Relaxed structures: Fe5CoNi2

Biaxial strain was applied to Fe5CoNi2 in the (001) plane. Positive strain is tensile. The atoms and the rest of the lattice relaxed, so that the only stress is the imposed one.

Fe5CoNi2 (I4/mmm), -2% biaxial strain in the (001) plane, spin-polarized, relaxed in PBEsol (VASP):
{"group": "I4/mmm", "cell": {"a": 3.371, "c": 15.029}, "sites": [["Co", "2b", 0, 0, 0.5], ["Fe", "2a", 0, 0, 0], ["Fe", "8g", 0, 0.5, 0.1288], ["Ni", "4e", 0, 0, 0.2501]]}

Fe5CoNi2 (I4/mmm), -1% biaxial strain in the (001) plane, spin-polarized, relaxed in PBEsol (VASP):
{"group": "I4/mmm", "cell": {"a": 3.405, "c": 14.893}, "sites": [["Co", "2b", 0, 0, 0.5], ["Fe", "2a", 0, 0, 0], ["Fe", "8g", 0, 0.5, 0.1288], ["Ni", "4e", 0, 0, 0.2501]]}

Fe5CoNi2 (I4/mmm), +1% biaxial strain in the (001) plane, spin-polarized, relaxed in PBEsol (VASP):
{"group": "I4/mmm", "cell": {"a": 3.474, "c": 14.596}, "sites": [["Co", "2b", 0, 0, 0.5], ["Fe", "2a", 0, 0, 0], ["Fe", "8g", 0, 0.5, 0.1287], ["Ni", "4e", 0, 0, 0.2501]]}

Fe5CoNi2 (I4/mmm), +2% biaxial strain in the (001) plane, spin-polarized, relaxed in PBEsol (VASP):
{"group": "I4/mmm", "cell": {"a": 3.509, "c": 14.428}, "sites": [["Co", "2b", 0, 0, 0.5], ["Fe", "2a", 0, 0, 0], ["Fe", "8g", 0, 0.5, 0.1285], ["Ni", "4e", 0, 0, 0.2501]]}

Fe5CoNi2 (I4/mmm), +2% biaxial strain in the (001) plane, other dimensions held, spin-polarized, relaxed in PBEsol (VASP):
{"group": "I4/mmm", "cell": {"a": 3.509, "c": 14.75}, "sites": [["Co", "2b", 0, 0, 0.5], ["Fe", "2a", 0, 0, 0], ["Fe", "8g", 0, 0.5, 0.1289], ["Ni", "4e", 0, 0, 0.2501]]}
